Relaxed structures: NbN

A uniaxial stress strained NbN along [0001]. Positive strain is tensile. The atoms and the rest of the lattice relaxed, so that the only stress is the imposed one.

NbN (P63/mmc), +0.8% uniaxial strain along [0001], relaxed in PBEsol (VASP):
{"group": "P6_3/mmc", "cell": {"a": 2.953, "c": 5.548}, "sites": [["N", "2a", 0, 0, 0], ["Nb", "2c", "1/3", "2/3", 0.25]]}

NbN (P63/mmc), +0.8% uniaxial strain along [0001], relaxed in PBE (CP2K):
{"group": "P6_3/mmc", "cell": {"a": 2.99, "c": 5.63}, "sites": [["N", "2a", 0, 0, 0], ["Nb", "2c", "1/3", "2/3", 0.25]]}

NbN (P63/mmc), +1.6% uniaxial strain along [0001], relaxed in PBEsol (VASP):
{"group": "P6_3/mmc", "cell": {"a": 2.948, "c": 5.592}, "sites": [["N", "2a", 0, 0, 0], ["Nb", "2c", "1/3", "2/3", 0.25]]}

NbN (P63/mmc), +1.6% uniaxial strain along [0001], relaxed in PBE (CP2K):
{"group": "P6_3/mmc", "cell": {"a": 2.986, "c": 5.674}, "sites": [["N", "2a", 0, 0, 0], ["Nb", "2c", "1/3", "2/3", 0.25]]}

NbN (P63/mmc), +2.4% uniaxial strain along [0001], relaxed in PBEsol (VASP):
{"group": "P6_3/mmc", "cell": {"a": 2.943, "c": 5.636}, "sites": [["N", "2a", 0, 0, 0], ["Nb", "2c", "1/3", "2/3", 0.25]]}

NbN (P63/mmc), +2.4% uniaxial strain along [0001], relaxed in r2SCAN (VASP):
{"group": "P6_3/mmc", "cell": {"a": 2.956, "c": 5.716}, "sites": [["N", "2a", 0, 0, 0], ["Nb", "2c", "1/3", "2/3", 0.25]]}

NbN (P63/mmc), +2.4% uniaxial strain along [0001], relaxed in PBE (CP2K):
{"group": "P6_3/mmc", "cell": {"a": 2.981, "c": 5.719}, "sites": [["N", "2a", 0, 0, 0], ["Nb", "2c", "1/3", "2/3", 0.25]]}

NbN (P63/mmc), +2.4% uniaxial strain along [0001], other dimensions held, relaxed in PBEsol (VASP):
{"group": "P6_3/mmc", "cell": {"a": 2.958, "c": 5.636}, "sites": [["N", "2a", 0, 0, 0], ["Nb", "2c", "1/3", "2/3", 0.25]]}

NbN (P63/mmc), +2.4% uniaxial strain along [0001], other dimensions held, relaxed in PBE (CP2K):
{"group": "P6_3/mmc", "cell": {"a": 2.995, "c": 5.719}, "sites": [["N", "2a", 0, 0, 0], ["Nb", "2c", "1/3", "2/3", 0.25]]}
